Relaxed structures: GeTe

Films of GeTe with (10-10) faces were cut to different thicknesses. Each has the bulk's composition, and bare surfaces. The in-plane lattice was held at the bulk's, and all atoms relaxed.

The (10-10) surface of GeTe (P63/mmc), 7.4 Å film, relaxed in PBEsol (GPAW):
8
Lattice="4.0892 0 0 0 7.1892 0 0 0 19.1297" pbc="T T F"
Te 0 1.797 6.54
Ge 2.045 0.206 7.801
Ge 2.045 3.389 7.801
Te 0 5.392 9.091
Te 2.045 1.797 10.039
Ge 0 3.8 11.329
Ge 0 6.983 11.329
Te 2.045 5.392 12.59

The (10-10) surface of GeTe (P63/mmc), 11.0 Å film, relaxed in PBEsol (GPAW):
12
Lattice="4.0892 0 0 0 7.1892 0 0 0 22.8075" pbc="T T F"
Te 0 1.797 6.725
Ge 2.045 0.133 7.91
Ge 2.045 3.462 7.91
Te 0 5.392 9.094
Te 2.045 1.797 10.182
Ge 0 0 11.404
Ge 0 3.595 11.404
Te 2.045 5.392 12.625
Te 0 1.797 13.713
Ge 2.045 3.727 14.898
Ge 2.045 7.056 14.898
Te 0 5.392 16.082

The (10-10) surface of GeTe (P63/mmc), 14.7 Å film, relaxed in PBEsol (GPAW):
16
Lattice="4.0892 0 0 0 7.1892 0 0 0 26.4853" pbc="T T F"
Te 0 1.797 6.784
Ge 2.045 0.166 7.987
Ge 2.045 3.429 7.987
Te 0 5.392 9.142
Te 2.045 1.797 10.278
Ge 0 3.698 11.428
Ge 0 7.086 11.428
Te 2.045 5.392 12.682
Te 0 1.797 13.803
Ge 2.045 0.103 15.057
Ge 2.045 3.492 15.057
Te 0 5.392 16.207
Te 2.045 1.797 17.343
Ge 0 3.76 18.498
Ge 0 7.024 18.498
Te 2.045 5.392 19.702

The (10-10) surface of GeTe (P63/mmc), 18.4 Å film, relaxed in PBEsol (GPAW):
20
Lattice="4.0892 0 0 0 7.1892 0 0 0 30.1632" pbc="T T F"
Te 0 1.797 6.845
Ge 2.045 0.154 8.041
Ge 2.045 3.441 8.041
Te 0 5.392 9.217
Te 2.045 1.797 10.332
Ge 0 3.664 11.502
Ge 0 7.12 11.502
Te 2.045 5.392 12.735
Te 0 1.797 13.906
Ge 2.045 0 15.082
Ge 2.045 3.595 15.082
Te 0 5.392 16.257
Te 2.045 1.797 17.428
Ge 0 0.069 18.661
Ge 0 3.525 18.661
Te 2.045 5.392 19.831
Te 0 1.797 20.946
Ge 2.045 3.748 22.122
Ge 2.045 7.036 22.122
Te 0 5.392 23.318
